Relaxed structures: CsCaSbCl6

Films of CsCaSbCl6 with (11-20) faces were cut to different thicknesses. Each has the bulk's composition, and bare surfaces. Indices refer to the conventional cell of the ordered crystal (P312). The in-plane lattice was held at the bulk's, and all atoms relaxed.

CsCaSbCl6 (P312), relaxed in PBEsol:
{"group": "P312", "cell": {"a": 7.022, "c": 7.539}, "sites": [["Ca", "1d", "1/3", "2/3", 0.5], ["Cl", "6l", 0.3779, 0.0067, 0.7026], ["Cs", "1a", 0, 0, 0], ["Sb", "1f", "2/3", "1/3", 0.5]]}

The (11-20) surface of CsCaSbCl6 (P312), 3.5 Å film, relaxed in HSE06:
9
Lattice="7.6807 0 0 0 12.3296 0 0 0 15.6996" pbc="T T F"
Cl 3.073 12.326 6.18
Cl 5.642 3.496 6.797
Cl 5.619 8.905 7.141
Ca 3.84 2.056 7.85
Cs 0 5.848 7.85
Sb 3.84 10.455 7.85
Cl 2.061 8.905 8.558
Cl 2.039 3.496 8.902
Cl 4.608 12.326 9.52

The (11-20) surface of CsCaSbCl6 (P312), 3.5 Å film, relaxed in PBEsol:
9
Lattice="7.5394 0 0 0 12.1627 0 0 0 15.6996" pbc="T T F"
Cl 3.037 12.155 6.176
Cl 5.556 3.459 6.815
Cl 5.588 8.773 7.155
Ca 3.77 2.025 7.85
Cs 0 5.797 7.85
Sb 3.77 10.298 7.85
Cl 1.951 8.773 8.545
Cl 1.984 3.459 8.884
Cl 4.503 12.155 9.524

The (11-20) surface of CsCaSbCl6 (P312), 3.5 Å film, relaxed in r2SCAN:
9
Lattice="7.6795 0 0 0 12.2441 0 0 0 15.6996" pbc="T T F"
Cl 3.087 12.24 6.167
Cl 5.653 3.469 6.802
Cl 5.652 8.831 7.159
Ca 3.84 2.043 7.85
Cs 0 5.849 7.85
Sb 3.84 10.371 7.85
Cl 2.028 8.831 8.541
Cl 2.027 3.469 8.897
Cl 4.593 12.24 9.532

The (11-20) surface of CsCaSbCl6 (P312), 10.5 Å film, relaxed in HSE06:
27
Lattice="7.6807 0 0 0 12.3296 0 0 0 22.7213" pbc="T T F"
Cl 5.663 3.576 6.434
Cl 5.173 8.464 6.922
Cl 5.424 12.027 6.952
Cs 7.567 5.936 7.804
Sb 3.787 10.295 7.776
Ca 4.306 2.056 7.968
Cl 2.466 0.213 8.767
Cl 2.649 4.017 8.992
Cl 2.156 8.623 9.28
Cl 5.07 10.268 9.862
Cl 5.573 2.408 10.328
Cl 5.444 6.144 10.592
Sb 3.84 4.167 11.361
Ca 3.84 8.192 11.361
Cs 0 12.201 11.361
Cl 2.236 6.144 12.13
Cl 2.108 2.408 12.394
Cl 2.61 10.268 12.859
Cl 5.524 8.623 13.441
Cl 5.031 4.017 13.729
Cl 5.214 0.213 13.954
Ca 3.375 2.056 14.754
Cs 0.113 5.936 14.918
Sb 3.894 10.295 14.945
Cl 2.508 8.464 15.799
Cl 2.256 12.027 15.769
Cl 2.018 3.576 16.287

The (11-20) surface of CsCaSbCl6 (P312), 10.5 Å film, relaxed in PBEsol:
27
Lattice="7.5394 0 0 0 12.1627 0 0 0 22.7213" pbc="T T F"
Cl 5.587 3.56 6.509
Cl 5.091 8.291 6.997
Cl 5.386 11.889 7.023
Sb 3.716 10.157 7.838
Cs 7.434 5.878 7.88
Ca 4.251 2.026 8.006
Cl 2.418 0.198 8.83
Cl 2.586 3.952 8.999
Cl 2.082 8.535 9.311
Cl 5.016 10.121 9.93
Cl 5.502 2.358 10.347
Cl 5.39 6.076 10.626
Sb 3.77 4.103 11.361
Ca 3.77 8.084 11.361
Cs 0 12.009 11.361
Cl 2.15 6.076 12.096
Cl 2.037 2.358 12.374
Cl 2.523 10.121 12.792
Cl 5.457 8.535 13.411
Cl 4.953 3.952 13.722
Cl 5.121 0.198 13.892
Ca 3.289 2.026 14.715
Cs 0.106 5.878 14.841
Sb 3.824 10.157 14.883
Cl 2.449 8.291 15.724
Cl 2.154 11.889 15.699
Cl 1.953 3.56 16.212

The (11-20) surface of CsCaSbCl6 (P312), 10.5 Å film, relaxed in r2SCAN:
27
Lattice="7.6795 0 0 0 12.2441 0 0 0 22.7213" pbc="T T F"
Cl 5.687 3.585 6.475
Cl 5.16 8.345 7.017
Cl 5.465 11.946 6.996
Sb 3.781 10.226 7.807
Cs 7.612 5.928 7.864
Ca 4.334 2.044 7.984
Cl 2.491 0.213 8.83
Cl 2.657 3.989 8.984
Cl 2.117 8.603 9.315
Cl 5.062 10.206 9.906
Cl 5.589 2.366 10.351
Cl 5.463 6.107 10.603
Sb 3.84 4.123 11.361
Ca 3.84 8.134 11.361
Cs 0 12.043 11.361
Cl 2.216 6.107 12.119
Cl 2.09 2.366 12.371
Cl 2.618 10.206 12.815
Cl 5.562 8.603 13.407
Cl 5.022 3.989 13.738
Cl 5.189 0.213 13.892
Ca 3.346 2.044 14.737
Cs 0.067 5.928 14.858
Sb 3.898 10.226 14.915
Cl 2.519 8.345 15.705
Cl 2.215 11.946 15.725
Cl 1.993 3.585 16.246

The (11-20) surface of CsCaSbCl6 (P312), 14.0 Å film, relaxed in HSE06:
36
Lattice="7.6807 0 0 0 12.3296 0 0 0 26.2322" pbc="T T F"
Cl 5.087 3.808 6.449
Cl 5.778 8.705 7.028
Cl 5.593 12.209 7.158
Sb 4.043 10.281 7.686
Cs 7.478 5.753 7.789
Ca 4.074 2.059 7.998
Cl 2.291 0.088 8.363
Cl 2.392 8.35 8.826
Cl 2.305 3.727 9.378
Cl 4.915 10.377 9.957
Cl 5.442 2.388 10.301
Cl 5.258 6.129 10.482
Cs 0.22 0.124 11.123
Ca 3.59 8.16 11.226
Sb 3.815 4.126 11.503
Cl 2.198 6.083 12.322
Cl 2.212 10.068 12.606
Cl 2.379 2.365 12.86
Cl 5.302 8.53 13.372
Cl 5.469 3.903 13.626
Cl 5.483 12.247 13.91
Sb 3.865 10.291 14.73
Ca 4.09 1.995 15.007
Cs 7.46 6.289 15.109
Cl 2.423 12.294 15.75
Cl 2.238 8.552 15.932
Cl 2.766 4.212 16.275
Cl 5.375 9.892 16.854
Cl 5.289 2.186 17.406
Cl 5.39 6.253 17.869
Ca 3.607 8.224 18.235
Cs 0.203 11.918 18.443
Sb 3.638 4.116 18.546
Cl 2.088 6.045 19.074
Cl 1.903 2.54 19.205
Cl 2.594 9.973 19.783

The (11-20) surface of CsCaSbCl6 (P312), 14.0 Å film, relaxed in PBEsol:
36
Lattice="7.5394 0 0 0 12.1627 0 0 0 26.2322" pbc="T T F"
Cl 5 3.794 6.574
Cl 5.673 8.537 7.14
Cl 5.497 12.073 7.22
Sb 3.927 10.143 7.764
Cs 7.351 5.69 7.879
Ca 3.978 2.027 8.057
Cl 2.189 0.059 8.385
Cl 2.274 8.275 8.907
Cl 2.173 3.618 9.408
Cl 4.809 10.274 10.047
Cl 5.307 2.303 10.356
Cl 5.144 6.033 10.479
Cs 0.213 0.116 11.137
Ca 3.536 8.063 11.251
Sb 3.701 4.063 11.524
Cl 2.124 6.04 12.358
Cl 2.169 9.947 12.637
Cl 2.261 2.329 12.911
Cl 5.279 8.41 13.321
Cl 5.371 3.866 13.596
Cl 5.415 12.121 13.874
Sb 3.838 10.145 14.708
Ca 4.004 1.981 14.981
Cs 7.327 6.197 15.096
Cl 2.395 12.114 15.753
Cl 2.232 8.384 15.876
Cl 2.731 4.192 16.185
Cl 5.367 9.7 16.824
Cl 5.266 2.194 17.326
Cl 5.35 6.14 17.847
Ca 3.562 8.109 18.175
Cs 0.188 11.771 18.353
Sb 3.612 4.061 18.468
Cl 2.042 5.991 19.013
Cl 1.866 2.456 19.092
Cl 2.539 9.875 19.659

The (11-20) surface of CsCaSbCl6 (P312), 14.0 Å film, relaxed in r2SCAN:
36
Lattice="7.6795 0 0 0 12.2441 0 0 0 26.2322" pbc="T T F"
Cl 5.065 3.833 6.519
Cl 5.811 8.612 7.149
Cl 5.618 12.149 7.214
Sb 4.047 10.207 7.722
Cs 7.523 5.707 7.847
Ca 4.058 2.048 8.024
Cl 2.278 0.06 8.372
Cl 2.356 8.317 8.858
Cl 2.249 3.654 9.401
Cl 4.887 10.339 10.018
Cl 5.416 2.348 10.329
Cl 5.227 6.081 10.448
Cs 0.197 0.104 11.106
Ca 3.592 8.112 11.238
Sb 3.79 4.094 11.517
Cl 2.177 6.068 12.355
Cl 2.212 10.017 12.624
Cl 2.353 2.325 12.883
Cl 5.326 8.447 13.35
Cl 5.467 3.895 13.609
Cl 5.502 12.19 13.877
Sb 3.889 10.216 14.716
Ca 4.088 1.99 14.994
Cs 7.483 6.226 15.126
Cl 2.453 12.203 15.784
Cl 2.263 8.47 15.903
Cl 2.793 4.217 16.214
Cl 5.43 9.776 16.831
Cl 5.324 2.195 17.374
Cl 5.401 6.182 17.86
Ca 3.621 8.17 18.208
Cs 0.156 11.829 18.385
Sb 3.632 4.085 18.51
Cl 2.061 6.027 19.019
Cl 1.868 2.49 19.083
Cl 2.614 9.955 19.714
